Relaxed structures: Mg4Au3In

Films of Mg4Au3In with (10-10) faces were cut to different thicknesses. Each has the bulk's composition, and bare surfaces. Indices refer to the conventional cell of the ordered crystal (R-3m). On the cubic axes of the simpler crystal in which In and Au aren't told apart, (10-10) is of the type {211}. The in-plane lattice was held at the bulk's, and all atoms relaxed.

The (10-10) surface of Mg4Au3In (R-3m), 4.1 Å film, relaxed in r2SCAN:
24
Lattice="4.7094 0 0 0 23.1565 0 0 0 15.7085" pbc="T T F"
In 2.355 3.747 6.049
Mg 2.355 18.249 6.336
Mg 2.355 0.702 6.479
Mg 2.355 7.095 6.469
Au 2.355 15.456 6.614
Au 2.355 21.061 6.844
Mg 2.355 12.755 6.921
Au 2.355 9.824 7.029
Au 0 2.143 7.131
Mg 0 4.919 7.727
Mg 0 22.433 7.847
Au 0 7.719 7.854
Mg 0 16.161 7.862
In 0 19.297 7.854
Mg 0 10.519 7.981
Au 0 13.294 8.577
Au 2.355 5.614 8.68
Mg 2.355 2.682 8.788
Au 2.355 17.533 8.864
Au 2.355 23.138 9.094
Mg 2.355 8.343 9.239
Mg 2.355 14.736 9.23
Mg 2.355 20.345 9.373
In 2.355 11.691 9.659

The (10-10) surface of Mg4Au3In (R-3m), 4.1 Å film, relaxed in PBEsol:
24
Lattice="4.6913 0 0 0 23.0717 0 0 0 15.7085" pbc="T T F"
In 2.346 3.722 6.074
Mg 2.346 18.187 6.277
Mg 2.346 7.083 6.45
Mg 2.346 0.684 6.466
Au 2.346 15.413 6.628
Mg 2.346 12.72 6.898
Au 2.346 20.961 6.886
Au 2.346 9.779 7.049
Au 0 2.124 7.142
Mg 0 4.892 7.728
Mg 0 16.102 7.842
Au 0 7.691 7.854
In 0 19.226 7.854
Mg 0 22.35 7.866
Mg 0 10.489 7.981
Au 0 13.257 8.567
Au 2.346 5.602 8.66
Mg 2.346 2.661 8.811
Au 2.346 17.492 8.823
Au 2.346 23.04 9.081
Mg 2.346 14.697 9.242
Mg 2.346 8.299 9.259
Mg 2.346 20.266 9.431
In 2.346 11.659 9.635

The (10-10) surface of Mg4Au3In (R-3m), 5.4 Å film, relaxed in r2SCAN:
32
Lattice="4.7094 0 0 0 23.1565 0 0 0 17.0628" pbc="T T F"
In 2.355 3.83 6.578
Mg 2.355 18.106 6.633
In 0 19.747 6.586
Mg 2.355 0.846 6.748
Mg 2.355 6.91 6.743
Mg 2.355 12.531 6.842
Au 2.355 21.195 6.817
Au 2.355 15.286 6.945
Au 2.355 9.758 7.008
Au 0 2.267 7.518
Mg 0 16.466 7.547
Au 0 7.963 7.62
Mg 0 22.482 7.675
Mg 0 5.192 7.776
Mg 0 10.806 7.778
Au 0 13.605 7.774
Mg 2.355 2.527 9.287
Au 2.355 17.27 9.288
Mg 2.355 20.069 9.285
Mg 2.355 8.394 9.388
Au 2.355 22.912 9.443
Au 2.355 5.452 9.545
Mg 2.355 14.409 9.516
Au 0 15.59 10.118
Au 0 21.117 10.055
Au 0 9.68 10.246
Mg 0 18.345 10.22
Mg 0 0.809 10.32
Mg 0 6.872 10.314
Mg 0 12.77 10.43
In 0 3.888 10.485
In 2.355 11.128 10.477

The (10-10) surface of Mg4Au3In (R-3m), 5.4 Å film, relaxed in PBEsol:
32
Lattice="4.6913 0 0 0 23.0717 0 0 0 17.0628" pbc="T T F"
In 2.346 3.892 6.625
Mg 2.346 18.049 6.603
Mg 2.346 0.911 6.657
Mg 2.346 6.964 6.692
Mg 2.346 12.513 6.83
Au 2.346 21.183 6.832
Au 2.346 15.257 6.945
In 0 19.691 6.896
Au 2.346 9.736 7.148
Au 0 2.334 7.491
Mg 0 16.451 7.561
Mg 0 22.53 7.616
Au 0 7.988 7.67
Mg 0 5.248 7.792
Mg 0 10.829 7.783
Au 0 13.621 7.771
Mg 2.346 2.442 9.271
Au 2.346 17.141 9.292
Mg 2.346 19.934 9.28
Mg 2.346 8.232 9.447
Au 2.346 22.774 9.393
Mg 2.346 14.311 9.502
Au 2.346 5.357 9.572
Au 0 21.026 9.914
Au 0 15.506 10.117
Au 0 9.579 10.231
In 2.346 11.071 10.166
Mg 0 18.249 10.233
Mg 0 0.726 10.371
In 0 3.798 10.437
Mg 0 6.779 10.406
Mg 0 12.713 10.46

The (10-10) surface of Mg4Au3In (R-3m), 6.8 Å film, relaxed in r2SCAN:
40
Lattice="4.7094 0 0 0 23.1565 0 0 0 18.4171" pbc="T T F"
In 2.355 3.813 6.239
In 0 19.905 6.166
Mg 2.355 12.736 6.552
Mg 2.355 18.247 6.568
Mg 2.355 0.874 6.653
Mg 2.355 6.804 6.688
Au 2.355 15.449 6.653
Au 2.355 9.599 6.78
Au 2.355 21.179 6.814
Mg 0 10.559 7.505
Au 0 2.207 7.595
Mg 0 16.299 7.773
Mg 0 4.921 8.038
Au 0 7.737 7.952
Mg 0 22.29 7.973
Au 0 13.286 8.102
Mg 2.355 2.89 9.119
Au 2.355 17.455 9.148
Au 2.355 0 9.209
In 2.355 11.578 9.209
Mg 2.355 14.608 9.16
Au 2.355 5.701 9.269
Mg 2.355 8.548 9.257
Mg 2.355 20.266 9.298
Au 0 9.87 10.315
Mg 0 0.866 10.444
Mg 0 18.236 10.379
Au 0 15.42 10.465
Mg 0 6.857 10.644
Au 0 20.949 10.822
Mg 0 12.597 10.912
Au 2.355 1.978 11.603
Au 2.355 13.557 11.637
Mg 2.355 16.353 11.729
Mg 2.355 4.91 11.849
Au 2.355 7.707 11.764
Mg 2.355 22.282 11.764
Mg 2.355 10.42 11.865
In 2.355 19.344 12.178
In 0 3.251 12.251

The (10-10) surface of Mg4Au3In (R-3m), 6.8 Å film, relaxed in PBEsol:
40
Lattice="4.6913 0 0 0 23.0717 0 0 0 18.4171" pbc="T T F"
In 2.346 3.794 6.267
In 0 19.778 6.268
Mg 2.346 12.643 6.531
Mg 2.346 0.857 6.646
Mg 2.346 18.126 6.569
Mg 2.346 6.79 6.663
Au 2.346 15.347 6.686
Au 2.346 9.583 6.769
Au 2.346 21.102 6.808
Mg 0 10.525 7.533
Au 0 2.176 7.621
Mg 0 16.236 7.774
Au 0 7.716 7.939
Mg 0 22.2 7.987
Mg 0 4.891 8.062
Au 0 13.268 8.084
Mg 2.346 2.893 9.136
Au 2.346 0 9.209
Mg 2.346 8.536 9.232
In 2.346 11.536 9.209
Mg 2.346 14.536 9.185
Au 2.346 17.353 9.165
Au 2.346 5.719 9.252
Mg 2.346 20.179 9.281
Au 0 9.803 10.333
Mg 0 0.872 10.43
Mg 0 18.18 10.355
Au 0 15.356 10.478
Mg 0 6.836 10.643
Au 0 20.896 10.796
Mg 0 12.546 10.884
Au 2.346 1.969 11.609
Au 2.346 13.489 11.648
Au 2.346 7.725 11.731
Mg 2.346 4.945 11.848
Mg 2.346 16.282 11.754
Mg 2.346 22.215 11.771
Mg 2.346 10.429 11.886
In 0 3.294 12.149
In 2.346 19.278 12.15
